Relaxed structures: NiSe2

Films of NiSe2 with (100) faces were cut to different thicknesses. Each has the bulk's composition, and bare surfaces. The in-plane lattice was held at the bulk's, and all atoms relaxed.

NiSe2 (Pnnm), relaxed in r2SCAN+rVV10:
{"group": "Pnnm", "cell": {"a": 4.881, "b": 5.967, "c": 3.634}, "sites": [["Ni", "2a", 0, 0, 0], ["Se", "4g", 0.2061, 0.3763, 0]]}

The (100) surface of NiSe2 (Pnnm), 4.8 Å film, relaxed in r2SCAN:
6
Lattice="6.0059 0 0 0 3.6499 0 0 0 17.4798" pbc="T T F"
Se 2.11 0 6.595
Ni 0.182 0 7.834
Se 3.714 0 8.357
Se 0.711 1.825 9.123
Ni 3.185 1.825 9.645
Se 5.113 1.825 10.885

The (100) surface of NiSe2 (Pnnm), 4.8 Å film, relaxed in PBEsol:
6
Lattice="5.8785 0 0 0 3.6315 0 0 0 17.4798" pbc="T T F"
Se 2.053 0 6.584
Ni 0.161 0 7.836
Se 3.665 0 8.381
Se 0.726 1.816 9.099
Ni 3.1 1.816 9.644
Se 4.992 1.816 10.896

The (100) surface of NiSe2 (Pnnm), 4.8 Å film, relaxed in r2SCAN+rVV10:
6
Lattice="5.9662 0 0 0 3.6338 0 0 0 17.4798" pbc="T T F"
Se 2.097 0 6.587
Ni 0.173 0 7.829
Se 3.696 0 8.357
Se 0.713 1.817 9.123
Ni 3.156 1.817 9.651
Se 5.08 1.817 10.892

The (100) surface of NiSe2 (Pnnm), 7.3 Å film, relaxed in r2SCAN:
9
Lattice="6.0059 0 0 0 3.6499 0 0 0 19.9037" pbc="T T F"
Se 2.124 0 6.578
Ni 0.166 0 7.802
Se 3.746 0 8.351
Se 0.764 1.825 9.001
Ni 3.003 1.825 9.952
Se 5.242 1.825 10.902
Se 2.26 0 11.553
Ni 5.84 0 12.102
Se 3.882 0 13.325

The (100) surface of NiSe2 (Pnnm), 7.3 Å film, relaxed in PBEsol:
9
Lattice="5.8785 0 0 0 3.6315 0 0 0 19.9037" pbc="T T F"
Se 2.045 0 6.591
Ni 0.123 0 7.819
Se 3.675 0 8.397
Se 0.759 1.816 8.994
Ni 2.939 1.816 9.952
Se 5.119 1.816 10.91
Se 2.203 0 11.507
Ni 5.756 0 12.085
Se 3.833 0 13.313

The (100) surface of NiSe2 (Pnnm), 7.3 Å film, relaxed in r2SCAN+rVV10:
9
Lattice="5.9662 0 0 0 3.6338 0 0 0 19.9037" pbc="T T F"
Se 2.107 0 6.575
Ni 0.155 0 7.8
Se 3.725 0 8.356
Se 0.762 1.817 9.002
Ni 2.983 1.817 9.952
Se 5.204 1.817 10.902
Se 2.241 0 11.548
Ni 5.812 0 12.103
Se 3.859 0 13.328

The (100) surface of NiSe2 (Pnnm), 9.7 Å film, relaxed in r2SCAN:
12
Lattice="6.0059 0 0 0 3.6499 0 0 0 22.3276" pbc="T T F"
Se 2.046 0 6.581
Ni 0.111 0 7.844
Se 3.742 0 8.331
Se 0.75 1.825 9.003
Ni 3.076 1.825 9.908
Se 5.29 1.825 10.966
Se 2.287 0 11.361
Ni 0.073 0 12.419
Se 3.753 0 13.324
Se 0.739 1.825 13.997
Ni 3.114 1.825 14.484
Se 5.049 1.825 15.746

The (100) surface of NiSe2 (Pnnm), 9.7 Å film, relaxed in PBEsol:
12
Lattice="5.8785 0 0 0 3.6315 0 0 0 22.3276" pbc="T T F"
Se 1.982 0 6.6
Ni 0.095 0 7.874
Se 3.684 0 8.386
Se 0.763 1.816 9.008
Ni 3.009 1.816 9.924
Se 5.163 1.816 10.99
Se 2.224 0 11.338
Ni 0.07 0 12.404
Se 3.702 0 13.319
Se 0.745 1.816 13.942
Ni 3.035 1.816 14.454
Se 4.921 1.816 15.728

The (100) surface of NiSe2 (Pnnm), 9.7 Å film, relaxed in r2SCAN+rVV10:
12
Lattice="5.9662 0 0 0 3.6338 0 0 0 22.3276" pbc="T T F"
Se 2.033 0 6.579
Ni 0.106 0 7.845
Se 3.723 0 8.336
Se 0.751 1.817 9.008
Ni 3.053 1.817 9.911
Se 5.249 1.817 10.968
Se 2.266 0 11.36
Ni 0.07 0 12.417
Se 3.734 0 13.32
Se 0.74 1.817 13.992
Ni 3.089 1.817 14.483
Se 5.016 1.817 15.748

The (100) surface of NiSe2 (Pnnm), 12.1 Å film, relaxed in r2SCAN:
15
Lattice="6.0059 0 0 0 3.6499 0 0 0 24.7515" pbc="T T F"
Se 2.093 0 6.576
Ni 0.134 0 7.821
Se 3.757 0 8.331
Se 0.77 1.825 8.985
Ni 3.093 1.825 9.927
Se 5.276 1.825 10.935
Se 2.296 0 11.367
Ni 0 0 12.376
Se 3.71 0 13.385
Se 0.73 1.825 13.816
Ni 2.912 1.825 14.825
Se 5.236 1.825 15.767
Se 2.249 0 16.42
Ni 5.871 0 16.93
Se 3.913 0 18.175

The (100) surface of NiSe2 (Pnnm), 12.1 Å film, relaxed in PBEsol:
15
Lattice="5.8785 0 0 0 3.6315 0 0 0 24.7515" pbc="T T F"
Se 1.978 0 6.601
Ni 0.076 0 7.864
Se 3.66 0 8.391
Se 0.747 1.816 9.004
Ni 2.987 1.816 9.945
Se 5.125 1.816 10.974
Se 2.211 0 11.344
Ni 0 0 12.376
Se 3.667 0 13.407
Se 0.753 1.816 13.777
Ni 2.892 1.816 14.807
Se 5.131 1.816 15.748
Se 2.218 0 16.361
Ni 5.802 0 16.888
Se 3.9 0 18.151

The (100) surface of NiSe2 (Pnnm), 12.1 Å film, relaxed in r2SCAN+rVV10:
15
Lattice="5.9662 0 0 0 3.6338 0 0 0 24.7515" pbc="T T F"
Se 2.067 0 6.575
Ni 0.12 0 7.825
Se 3.73 0 8.337
Se 0.764 1.817 8.992
Ni 3.062 1.817 9.929
Se 5.231 1.817 10.94
Se 2.272 0 11.366
Ni 0 0 12.376
Se 3.694 0 13.386
Se 0.735 1.817 13.811
Ni 2.904 1.817 14.823
Se 5.202 1.817 15.76
Se 2.237 0 16.415
Ni 5.846 0 16.926
Se 3.899 0 18.177
